Relaxed structures: Cu2HgGeS4

In Cu2HgGeS4, one Hg atom in 4 was replaced by B or Ca. All runs used one cell of 32 atoms, in which the atoms and the lattice relaxed.

B substituting for Hg in Cu2HgGeS4 (I-42m), 1 in 4, relaxed in r2SCAN (VASP):
{"group": "I-4m2", "cell": {"a": 7.643, "c": 20.957}, "sites": [["B", "2a", 0, 0, 0], ["Cu", "16j", 0.2368, 0.2372, 0.1206], ["Ge", "4e", 0, 0, 0.2587], ["Ge", "4f", 0, 0.5, 0.5005], ["Hg", "2b", 0, 0, 0.5], ["Hg", "2c", 0, 0.5, 0.25], ["Hg", "2d", 0, 0.5, 0.75], ["S", "8i", 0, 0.2117, 0.0546], ["S", "8i", 0, 0.2197, 0.8124], ["S", "8i", 0, 0.2366, 0.3252], ["S", "8i", 0, 0.2747, 0.5696]]}

B substituting for Hg in Cu2HgGeS4 (I-42m), 1 in 4, relaxed in PBEsol (VASP):
{"group": "I-4m2", "cell": {"a": 7.591, "c": 20.82}, "sites": [["B", "2a", 0, 0, 0], ["Cu", "16j", 0.237, 0.2374, 0.1207], ["Ge", "4e", 0, 0, 0.2591], ["Ge", "4f", 0, 0.5, 0.0001], ["Hg", "2b", 0, 0, 0.5], ["Hg", "2c", 0, 0.5, 0.25], ["Hg", "2d", 0, 0.5, 0.75], ["S", "8i", 0, 0.2107, 0.0551], ["S", "8i", 0, 0.2211, 0.8132], ["S", "8i", 0, 0.2394, 0.3262], ["S", "8i", 0, 0.2731, 0.5702]]}

Ca substituting for Hg in Cu2HgGeS4 (I-42m), 1 in 4, relaxed in r2SCAN (VASP):
{"group": "I-4m2", "cell": {"a": 7.896, "c": 20.657}, "sites": [["Ca", "2a", 0, 0, 0], ["Cu", "16j", 0.2473, 0.2504, 0.625], ["Ge", "4e", 0, 0, 0.2495], ["Ge", "4f", 0, 0.5, 0.0022], ["Hg", "2b", 0, 0, 0.5], ["Hg", "2c", 0, 0.5, 0.25], ["Hg", "2d", 0, 0.5, 0.75], ["S", "8i", 0, 0.2231, 0.3172], ["S", "8i", 0, 0.225, 0.818], ["S", "8i", 0, 0.2768, 0.5668], ["S", "8i", 0, 0.2826, 0.0706]]}

Ca substituting for Hg in Cu2HgGeS4 (I-42m), 1 in 4, relaxed in PBEsol (VASP):
{"group": "I-4m2", "cell": {"a": 7.827, "c": 20.582}, "sites": [["Ca", "2a", 0, 0, 0], ["Cu", "16j", 0.2475, 0.2504, 0.6249], ["Ge", "4e", 0, 0, 0.2496], ["Ge", "4f", 0, 0.5, 0.0021], ["Hg", "2b", 0, 0, 0.5], ["Hg", "2c", 0, 0.5, 0.25], ["Hg", "2d", 0, 0.5, 0.75], ["S", "8i", 0, 0.2254, 0.318], ["S", "8i", 0, 0.2271, 0.8187], ["S", "8i", 0, 0.2746, 0.5676], ["S", "8i", 0, 0.2811, 0.0714]]}
